Monoclinic Hf3ZrS6Se2 from first principles

This crystal was built from Sn3PtS6Se2 (C2/m; itself made from SnS2 by substitution) by replacing Sn by Hf, then replacing Pt by Zr.

How was it computed?
VASP relaxed the cell in r2SCAN+rVV10, with PBE PAW potentials (S, Se, Zr_sv, Hf_pv), a 450 eV cutoff, Gaussian smearing of 0.1 eV. That geometry also served for the hybrid HSE06 (VASP). A copy was also relaxed with rev-vdW-DF2 (VASP).

Computing times, on virtual CPUs of a shared Intel Xeon server
Method | k-points | One run
r2SCAN+rVV10 (VASP) | 8×5×8 | 4.2 min on 16 CPUs
rev-vdW-DF2 (VASP) | 8×5×8 | 2.6 min on 16 CPUs
TM (VASP) | 8×5×8 | 3.5 min on 8 CPUs
PBE0 (VASP) | 4×3×4 | 25 min on 16 CPUs
HSE06 (VASP) | 5×3×5 | 35 min on 16 CPUs
One run is the wall time to compute the 12-atom cell from scratch, at fixed geometry with those k-points, plus any analysis of its bands, orbitals and charges, which differs between methods. Semilocal runs correct the energies, forces and stresses of PBE0 (VASP) for a coarse k-mesh, and a single run's time leaves them out.

The formation energy's elemental references include the S8 molecule.

What does the calculation predict?
Band gap (eV): r2SCAN+rVV10 gives 0.91, HSE06 gives 1.35, rev-vdW-DF2 gives 0.48
Formation energy (eV/atom): r2SCAN+rVV10 gives −1.797, rev-vdW-DF2 gives −1.628
Volume per atom (Å³): r2SCAN+rVV10 gives 23.20, rev-vdW-DF2 gives 22.85
Harmonic-mean hole mass (m_e): r2SCAN+rVV10 gives 0.33, rev-vdW-DF2 gives 0.30

In r2SCAN+rVV10 the gap is nearly direct; the valence edge is mainly Se p and S p; the conduction edge is mainly Zr d and Hf d. PBE0 typically makes a semiconductor's gap 0.5 eV too wide. The hybrid PBE0 in the program VASP disagrees on the band gap, giving 2.03 eV.

Where are the atoms?
data_Hf3ZrS6Se2
_symmetry_space_group_name_H-M 'C2/m'
_symmetry_Int_Tables_number 12
_cell_length_a 24.733
_cell_length_b 3.668
_cell_length_c 6.349
_cell_angle_alpha 90
_cell_angle_beta 104.83
_cell_angle_gamma 90
loop_
_atom_site_label
_atom_site_fract_x
_atom_site_fract_y
_atom_site_fract_z
S1 0.44 0 0.11
S2 0.3095 0 0.6435
S3 0.0598 0 0.396
Se1 0.8163 0 0.1489
Hf1 0.2494 0 0.2541
Hf2 0 0.5 0.5
Zr1 0 0 0